Relaxed structures: TiCoAl2

In TiCoAl2, every Co atom was replaced by Ni, Rh or Ir. Each began in the structure of TiCoAl2, and the atoms and the lattice relaxed within its symmetry.

TiRhAl2 (I4/mmm), held on the lattice of TiCoAl2, spin-polarized, relaxed in PBE:
{"group": "I4/mmm", "cell": {"a": 4.404, "c": 5.747}, "sites": [["Al", "4d", 0, 0.5, 0.25], ["Rh", "2b", 0, 0, 0.5], ["Ti", "2a", 0, 0, 0]]}
